Ag5Cu3 (C2/m)

The starting structure is a calculated one from the Open Quantum Materials Database.

Structure relaxed by r2SCAN in our DFT code. Relaxed separately: PBEsol (our DFT code) and the machine-learned potential SevenNet-l3i5.

Computing times, on virtual CPUs of a shared Intel Xeon server
Method | k-points | One run
r2SCAN (our DFT code) | 13×13×4 | 3.4 min on 4 CPUs
r2SCAN (VASP) | 13×13×4 | not given
PBEsol (our DFT code) | 13×13×4 | 3.8 min on 2 CPUs
r2SCAN+D3(BJ)-ATM (our DFT code) | 13×13×4 | 3.6 min on 2 CPUs
v2-sregTM (VASP) | 13×13×4 | not given
HSE06 (our DFT code) | 12×12×4 | 2.6 min on 16 CPUs
SevenNet-l3i5 | n/a | 1.2 s on 1 CPU
One run is the wall time to compute the 8-atom cell from scratch, at fixed geometry with those k-points, plus any analysis of its bands, orbitals and charges, which differs between methods.

The density of states is a broadened average over interpolated bands, and can be 20% or more from the value at the Fermi level itself.

data_Ag5Cu3
_symmetry_space_group_name_H-M 'C2/m'
_symmetry_Int_Tables_number 12
_cell_length_a 9.51
_cell_length_b 2.879
_cell_length_c 9.248
_cell_angle_alpha 90
_cell_angle_beta 106.96
_cell_angle_gamma 90
loop_
_atom_site_label
_atom_site_fract_x
_atom_site_fract_y
_atom_site_fract_z
Cu1 0 0 0
Cu2 0.7197 0 0.0972
Ag1 0 0 0.5
Ag2 0.2311 0 0.3553
Ag3 0.4645 0 0.2215

At 0 K, SevenNet-l3i5 finds no imaginary vibration in a supercell of 32 atoms. In r2SCAN it is unstable against its elements.

Formation energy (eV/atom): r2SCAN gives 0.073, PBEsol gives 0.064, SevenNet-l3i5 gives 0.048
Volume per atom (Å³): r2SCAN gives 15.14, PBEsol gives 14.71, SevenNet-l3i5 gives 15.76
Bulk modulus (GPa): SevenNet-l3i5 gives 104
Density of states at E_F (states/eV per atom): r2SCAN gives 0.26, PBEsol gives 0.28

It has no band gap in r2SCAN. It has none in HSE06 either.